Relaxed structures: RbIO3

In RbIO3, a fraction x of the Rb atoms was replaced by K. Every composition used one cell of 10 atoms with 2 of these sites, and the atoms and the lattice relaxed.

RbIO3 (Pmn21), relaxed in r2SCAN (our DFT code):
{"group": "Pmn2_1", "cell": {"a": 6.414, "b": 4.527, "c": 6.443}, "sites": [["I", "2a", 0, 0.5203, 0.4862], ["O", "2a", 0, 0.9187, 0.5208], ["O", "4b", 0.2165, 0.4874, 0.3059], ["Rb", "2a", 0, 0.0046, 0.9978]]}

RbIO3 (Pmn21), relaxed in mBEEF (VASP):
{"group": "Pmn2_1", "cell": {"a": 6.501, "b": 4.595, "c": 6.599}, "sites": [["I", "2a", 0, 0.5245, 0.4828], ["O", "2a", 0, 0.9136, 0.5226], ["O", "4b", 0.2138, 0.4916, 0.3096], ["Rb", "2a", 0, 0.0028, 0.9919]]}

RbIO3 (Pmn21), relaxed in LDA (CP2K):
{"group": "Pmn2_1", "cell": {"a": 6.196, "b": 4.355, "c": 6.234}, "sites": [["I", "2a", 0, 0.5188, 0.4927], ["O", "2a", 0, 0.9525, 0.5282], ["O", "4b", 0.2325, 0.4941, 0.2957], ["Rb", "2a", 0, 0.0016, 0.0041]]}

KRbI2O6 (Pm), relaxed in mBEEF (VASP):
{"group": "Pm", "cell": {"a": 4.539, "b": 6.39, "c": 6.567, "beta": 90.65}, "sites": [["I", "1a", 0.4765, 0, 0.5166], ["I", "1b", 0.5244, 0.5, 0.0136], ["K", "1a", 0.9971, 0, 0.0249], ["O", "1a", 0.083, 0, 0.4691], ["O", "1b", 0.9189, 0.5, 0.9783], ["O", "2c", 0.4936, 0.2815, 0.1872], ["O", "2c", 0.5059, 0.2169, 0.6918], ["Rb", "1b", 0.0012, 0.5, 0.5067]]}

KRbI2O6 (Pm), relaxed in LDA (CP2K):
{"group": "Pm", "cell": {"a": 4.319, "b": 6.129, "c": 6.206, "beta": 90.27}, "sites": [["I", "1a", 0.4817, 0, 0.5063], ["I", "1b", 0.5186, 0.5, 0.0047], ["K", "1a", 0.9991, 0, 0.0083], ["O", "1a", 0.044, 0, 0.4651], ["O", "1b", 0.9572, 0.5, 0.9723], ["O", "2c", 0.4971, 0.2631, 0.2018], ["O", "2c", 0.5024, 0.2337, 0.7063], ["Rb", "1b", 0.0003, 0.5, 0.4944]]}

KIO3 (Pmn21), unstable to distortion according to a learned potential, relaxed in r2SCAN (our DFT code):
{"group": "Pmn2_1", "cell": {"a": 6.24, "b": 4.448, "c": 6.411}, "sites": [["I", "2a", 0, 0.5207, 0.4894], ["K", "2a", 0, 0.0032, 0.984], ["O", "2a", 0, 0.9261, 0.5274], ["O", "4b", 0.223, 0.4929, 0.3078]]}

KIO3 (Pmn21), unstable to distortion according to a learned potential, relaxed in mBEEF (VASP):
{"group": "Pmn2_1", "cell": {"a": 6.268, "b": 4.484, "c": 6.547}, "sites": [["I", "2a", 0, 0.5262, 0.4869], ["K", "2a", 0, 0.9976, 0.976], ["O", "2a", 0, 0.925, 0.5307], ["O", "4b", 0.2221, 0.5005, 0.3114]]}
